Relaxed structures: Sn2Si3CGe4

In Sn2Si3CGe4, one Si atom in 9 (site 3 of 3) was replaced by Al, V or In. All runs used one cell of 30 atoms, in which the atoms and the lattice relaxed.

Sn2Si3CGe4 (Imm2), relaxed in PBE:
{"group": "Imm2", "cell": {"a": 3.909, "b": 3.973, "c": 28.336}, "sites": [["C", "2b", 0, 0.5, 0.5401], ["Ge", "2b", 0, 0.5, 0.1445], ["Ge", "2b", 0, 0.5, 0.3629], ["Ge", "2b", 0, 0.5, 0.7426], ["Ge", "2b", 0, 0.5, 0.9612], ["Si", "2a", 0, 0, 0.0098], ["Si", "2a", 0, 0, 0.1927], ["Si", "2a", 0, 0, 0.4115], ["Sn", "2a", 0, 0, 0.5827], ["Sn", "2a", 0, 0, 0.802]]}

Al substituting for Si (site 3 of 3) in Sn2Si3CGe4 (Imm2), 1 in 9, relaxed in PBE:
30
Lattice="4.0024 3.8533 0 4.0001 -7.7042 0 -2.0012 -1.9266 -14.3372" pbc="T T T"
Si 2 -5.781 -14.081
Si 2 -1.923 -14.081
Si 2.001 1.927 -14.072
C 1.99 -7.722 -13.197
C 2 -3.852 -13.21
C 2.01 0.018 -13.197
Sn 3.981 -3.869 -11.983
Sn 0.019 -3.835 -11.983
Sn 0 0 -11.995
Ge 3.962 -5.79 -10.178
Ge 0.038 -1.914 -10.178
Ge 4.001 -1.925 -10.163
Si 1.987 -5.782 -8.819
Si 2.013 -1.922 -8.819
Al 2.001 1.927 -8.813
Ge 2 -3.852 -7.394
Ge 6.005 -3.819 -7.339
Ge 1.998 -0.032 -7.339
Sn 3.998 -3.823 -5.697
Sn 0 0 -5.681
Sn 4.004 -0.027 -5.697
Ge 4.009 -5.767 -3.914
Ge 4.001 -1.925 -3.883
Ge 3.994 1.916 -3.914
Si 1.99 -1.92 -2.538
Si 6.012 -1.931 -2.538
Si 2.001 1.927 -2.542
Ge 2 -3.852 -1.109
Ge 6.009 -3.858 -1.104
Ge 1.994 0.007 -1.104

V substituting for Si (site 3 of 3) in Sn2Si3CGe4 (Imm2), 1 in 9, spin-polarized, relaxed in PBE:
30
Lattice="4.0061 3.8301 0 4.0057 -7.6598 0 -2.0031 -1.9151 -14.4133" pbc="T T T"
Si 2.002 -5.751 -14.155
Si 2.003 -1.909 -14.155
Si 2.003 1.915 -14.149
C 1.989 -7.676 -13.273
C 2.003 -3.83 -13.283
C 2.016 0.016 -13.273
Sn 3.986 -3.863 -12.053
Sn 0.02 -3.797 -12.053
Sn 0 0 -12.073
Ge 3.982 -5.764 -10.214
Ge 0.024 -1.896 -10.214
Ge 4.006 -1.915 -10.236
Si 1.98 -5.767 -8.876
Si 2.025 -1.893 -8.876
V 2.003 1.915 -8.856
Ge 2.003 -3.83 -7.462
Ge 6.006 -3.819 -7.374
Ge 2.005 -0.01 -7.374
Sn 3.99 -3.797 -5.733
Sn 0 0 -5.706
Sn 4.022 -0.033 -5.733
Ge 4.012 -5.725 -3.92
Ge 4.006 -1.915 -3.886
Ge 4 1.896 -3.92
Si 2.003 1.915 -2.557
Si 1.992 -1.908 -2.548
Si 6.019 -1.921 -2.548
Ge 2.003 -3.83 -1.109
Ge 6.015 -3.838 -1.104
Ge 1.997 0.008 -1.104

In substituting for Si (site 3 of 3) in Sn2Si3CGe4 (Imm2), 1 in 9, relaxed in PBE:
30
Lattice="4.0208 3.8805 0 4.013 -7.7529 0 -2.0104 -1.9403 -14.3902" pbc="T T T"
Si 2.008 -5.812 -14.147
Si 2.005 -1.941 -14.147
Si 2.01 1.94 -14.128
C 1.988 -7.785 -13.262
C 2.006 -3.876 -13.287
C 2.025 0.032 -13.262
Sn 0 0 -12.077
Sn 0.027 -3.871 -12.05
Sn 3.986 -3.882 -12.05
Ge 3.887 -5.829 -10.286
Ge 0.126 -1.924 -10.286
Ge 4.017 -1.936 -10.215
Si 1.969 -5.809 -8.861
Si 2.044 -1.944 -8.861
In 2.01 1.94 -8.843
Ge 2.006 -3.876 -7.43
Ge 6.025 -3.741 -7.286
Ge 2.008 -0.132 -7.286
Sn 3.986 -3.831 -5.69
Sn 4.048 -0.042 -5.69
Sn 0 0 -5.65
Ge 4.032 -5.79 -3.915
Ge 4.017 -1.936 -3.87
Ge 4.002 1.918 -3.915
Si 1.991 -1.927 -2.536
Si 6.042 -1.946 -2.536
Si 2.01 1.94 -2.537
Ge 2.006 -3.876 -1.118
Ge 6.038 -3.884 -1.108
Ge 1.995 0.012 -1.108
